Crystal record: ZrHf2MoSi8 (C222)

This crystal was derived from ZrTi2MoSi8 (C222; itself made from TiSi2 by substitution) by replacing Ti by Hf.

Method
VASP relaxed the cell in PBE, with PBE PAW potentials (Si, Zr_sv, Mo_sv, Hf_pv), a 450 eV cutoff, Gaussian smearing of 0.1 eV. A copy was also relaxed with the machine-learned potential PET-OMAD-S.

Computing times, on virtual CPUs of a shared server
Method | k-points | One run
PBE (VASP) | 5×5×6 | 3.2 min on 2 CPUs
PET-OMAD-S | n/a | under 1 s on 1 CPU
One run is the wall time to compute the 12-atom cell from scratch, at fixed geometry with those k-points, plus any analysis of its bands, orbitals and charges, which differs between methods.

The density of states is a broadened average over interpolated bands, and can be 20% or more from the value at the Fermi level itself.

Structure
data_ZrHf2MoSi8
_symmetry_space_group_name_H-M 'C222'
_symmetry_Int_Tables_number 21
_cell_length_a 8.529
_cell_length_b 8.832
_cell_length_c 4.964
_cell_angle_alpha 90
_cell_angle_beta 90
_cell_angle_gamma 90
loop_
_atom_site_label
_atom_site_fract_x
_atom_site_fract_y
_atom_site_fract_z
Si1 0.0959 0.2433 0.7465
Si2 0.1545 0 0
Si3 0.3416 0 0.5
Hf1 0.25 0.25 0.2486
Zr1 0 0.5 0
Mo1 0 0 0.5

Properties
Property | Method and value
Formation energy (eV/atom) | PBE gives −0.488, PET-OMAD-S gives −0.600
Volume per atom (Å³) | PBE gives 15.58, PET-OMAD-S gives 15.20
Bulk modulus (GPa) | PET-OMAD-S gives 144
Density of states within 0.4 eV of E_F (states/eV per atom) | PBE gives 0.31

It has no band gap in PBE, and the states at the Fermi level are mainly Hf d, Mo d and Si p.

Stability
At 0 K, PET-OMAD-S finds no imaginary vibration in a supercell of 24 atoms.